TaVN (P4/nmm)

The starting structure is that of TaMoN (P4/nmm), with Mo replaced by V.

Method
Structure relaxed by PBE in the program GPAW. Relaxed separately: the machine-learned potential PET-OMat-S.

Computing times, on virtual CPUs of a shared server
Method | k-points | One run
PBE (GPAW) | 11×11×5 | 2.3 min on 6 CPUs
PET-OMat-S | n/a | under 1 s on 1 CPU
One run is the wall time to compute the 6-atom cell from scratch, at fixed geometry with those k-points, plus any analysis of its bands, orbitals and charges, which differs between methods.

The density of states is a broadened average over interpolated bands, and can be 20% or more from the value at the Fermi level itself.

Properties
Formation energy (eV/atom): PBE gives −0.849, PET-OMat-S gives −0.887
Volume per atom (Å³): PBE gives 11.73, PET-OMat-S gives 11.76
Bulk modulus (GPa): PET-OMat-S gives 269
Density of states at E_F (states/eV per atom): PBE gives 0.49
Shear modulus (GPa): PET-OMat-S gives 131
Highest phonon at Γ (cm⁻¹): PET-OMat-S gives 556

It has no band gap in PBE, and the states at the Fermi level are mainly V d and Ta d.

Stability
At 0 K, PBE in the program VASP finds no imaginary vibration at the zone centre.

Structure
Tetragonal, P4/nmm (No. 129, origin choice 1), with a = 3.070 Å, c = 7.469 Å
N 2c (0, 1/2, 0.366)
V 2c (0, 1/2, 0.084)
Ta 2c (1/2, 0, 0.326)